Trigonal TaNbGe2 from first principles

This crystal was built from TaNbC2 (R-3m; itself made from TaC by substitution) by replacing C by Ge.

How was it computed?
We optimised the atoms and lattice with plane-wave PBE in VASP, keeping the symmetry. For comparison we relaxed it with the machine-learned potential MACE-MPA-0.

Computing times, on virtual CPUs of a shared server
Method | k-points | One run
PBE (VASP) | 13×13×13 | 2.9 min on 1 CPU
r2SCAN (VASP) | 13×13×13 | 3.3 min on 2 CPUs
MACE-MPA-0 | n/a | under 1 s on 1 CPU
One run is the wall time to compute the 4-atom cell from scratch, at fixed geometry with those k-points, plus any analysis of its bands, orbitals and charges, which differs between methods.

A machine-learned potential finds that this structure, once disturbed, distorts and gains at least 226 meV per atom. PBE: This metal's phonons change too much with the k-mesh or smearing to give. The plasma energy is the unscreened one, from the bands' slopes on the Fermi surface, which was sampled on a fine grid of its own, and not on the k-mesh. It is not the plasmon's energy, which is shifted by transitions between bands. Among metals that have been measured, Drude fits to optical data mostly come within 10% of such values for simple and noble metals. They are up to about 40% lower for transition metals and their compounds, and lower still for strongly correlated ones. The mean over directions is a root mean square. Spin-orbit coupling can matter with Ta: in tests on metals with 5d elements, it lowered the plasma energy by 5% typically and 17% at most. The product ρλ of resistivity and mean free path follows from the Fermi surface alone, which was sampled on a fine grid of its own, and not on the k-mesh. It assumes one mean free path λ for all electrons, and gives neither ρ nor λ by itself. The smaller it is, the less resistivity a thin film's or wire's surfaces add. As a guide to real films it is rough: among metals that have been measured, fits to resistivity against thickness match it for some, and are larger for most, at times tenfold. The mean over directions is a harmonic one. Spin-orbit coupling can matter with Ta: in tests on W and Pt, it raised ρλ by 10 to 25%.

Where are the atoms?
Trigonal, R-3m (No. 166, hexagonal axes), with a = 3.721 Å, c = 18.206 Å
Ge 6c (0, 0, 0.2503)
Nb 3b (0, 0, 1/2)
Ta 3a (0, 0, 0)

What does the calculation predict?
Method | Formation energy (eV/atom) | Volume per atom (Å³) | Drude plasma energy (mean over directions), in eV | Resistivity times mean free path, ρλ (mean over directions), in 10⁻¹⁶ Ω m²
PBE | 0.006 | 18.19 | 4.78 | 11.3
MACE-MPA-0 | −0.022 | 17.86 | n/a | n/a

It has no band gap in PBE, and the states at the Fermi level are mainly Nb d and Ta d.

What is known of its stability?
At 0 K, MACE-MPA-0 finds it unstable, with imaginary vibration in a supercell of 32 atoms (down to 80i cm⁻¹).